Relaxed structures: Ge4SSe3

Biaxial strain was applied to Ge4SSe3 in the (001) plane. Positive strain is tensile. Indices refer to the conventional cell of the ordered crystal (Pm). The atoms and the rest of the lattice relaxed, so that the only stress is the imposed one.

Ge4SSe3 (Pm), -0.5% biaxial strain in the (001) plane, relaxed in rev-vdW-DF2 (VASP):
{"group": "Pm", "cell": {"a": 4.351, "b": 3.823, "c": 10.945, "beta": 90.31}, "sites": [["Ge", "1a", 0.6344, 0, 0.6209], ["Ge", "1a", 0.8878, 0, 0.1247], ["Ge", "1b", 0.0997, 0.5, 0.8679], ["Ge", "1b", 0.394, 0.5, 0.3798], ["S", "1b", 0.9989, 0.5, 0.6489], ["Se", "1a", 0.5012, 0, 0.852], ["Se", "1a", 0.9947, 0, 0.3587], ["Se", "1b", 0.4891, 0.5, 0.147]]}

Ge4SSe3 (Pm), +0.5% biaxial strain in the (001) plane, relaxed in rev-vdW-DF2 (VASP):
{"group": "Pm", "cell": {"a": 4.394, "b": 3.861, "c": 10.909, "beta": 90.32}, "sites": [["Ge", "1a", 0.6359, 0, 0.6208], ["Ge", "1a", 0.8861, 0, 0.1246], ["Ge", "1b", 0.1017, 0.5, 0.8678], ["Ge", "1b", 0.3919, 0.5, 0.3802], ["S", "1b", 0.995, 0.5, 0.6488], ["Se", "1a", 0.4977, 0, 0.8518], ["Se", "1a", 0.9985, 0, 0.3585], ["Se", "1b", 0.4931, 0.5, 0.1474]]}

Ge4SSe3 (Pm), +1% biaxial strain in the (001) plane, other dimensions held, relaxed in rev-vdW-DF2 (VASP):
{"group": "Pm", "cell": {"a": 4.416, "b": 3.88, "c": 10.929, "beta": 90.33}, "sites": [["Ge", "1a", 0.6367, 0, 0.6212], ["Ge", "1a", 0.8852, 0, 0.1254], ["Ge", "1b", 0.1029, 0.5, 0.8671], ["Ge", "1b", 0.3909, 0.5, 0.3798], ["S", "1b", 0.9934, 0.5, 0.6489], ["Se", "1a", 0.4964, 0, 0.8514], ["Se", "1a", 0.9999, 0, 0.3585], ["Se", "1b", 0.4947, 0.5, 0.1477]]}
